Monoclinic Au2HgSnTeSe3 from first principles

This crystal was modelled from Cu2HgSnTe4 (I-42m) by replacing 75% of the Te by Se in an ordered pattern, then replacing Cu by Au.

We optimised the atoms and lattice with plane-wave r2SCAN in our DFT code, keeping the symmetry. For comparison we relaxed it with PBEsol (our DFT code) and the machine-learned potential PET-OMat-S.

Computing times, on virtual CPUs of a shared AMD EPYC server
Method | k-points | One run
r2SCAN (our DFT code) | 9×9×9 | 3.1 min on 4 CPUs
r2SCAN (VASP) | 9×9×9 | not given
PBEsol (our DFT code) | 9×9×9 | 4 min on 2 CPUs
HLE17 (VASP) | 9×9×9 | not given
r2SCAN+SOC (our DFT code) | 9×9×9 | 3.9 min on 8 CPUs
HSE06 (our DFT code) | 9×9×9 | 3.8 min on 16 CPUs
PET-OMat-S | n/a | under 1 s on 1 CPU
One run is the wall time to compute the 8-atom cell from scratch, at fixed geometry with those k-points, plus any analysis of its bands, orbitals and charges, which differs between methods.

A machine-learned potential finds that this structure, once disturbed, distorts and gains at least 5 meV per atom. The density of states is a broadened average over interpolated bands, and can be 20% or more from the value at the Fermi level itself.

The crystal is monoclinic (Cm). Its primitive cell in JSON:
{"lattice_angstrom": [[-3.1932, 3.1932, 6.1011], [3.1678, -3.1678, 6.0791], [3.004, 2.9786, -6.0901]], "species": ["Au", "Au", "Sn", "Te", "Se", "Se", "Se", "Hg"], "fractional": [[0.2241, 0.8635, 0.5708], [0.6534, 0.2927, 0.4292], [0.5265, 0.4635, 0.0], [0.1385, 0.5594, 0.0], [0.3611, 0.3955, 0.5135], [0.6587, 0.1086, 0.0], [0.8477, 0.8821, 0.4865], [0.0901, 0.9347, 0.0]]}

At 0 K, PET-OMat-S finds a vibration that is very soft or unstable.

Method | Formation energy (eV/atom) | Volume per atom (Å³) | Density of states at E_F (states/eV per atom)
r2SCAN | −0.152 | 28.97 | 0.06
PBEsol | −0.092 | 28.00 | 0.12
PET-OMat-S | −0.139 | 30.25 | n/a

It has no band gap in r2SCAN, and the states at the Fermi level are mainly Se p, Te p and Au d.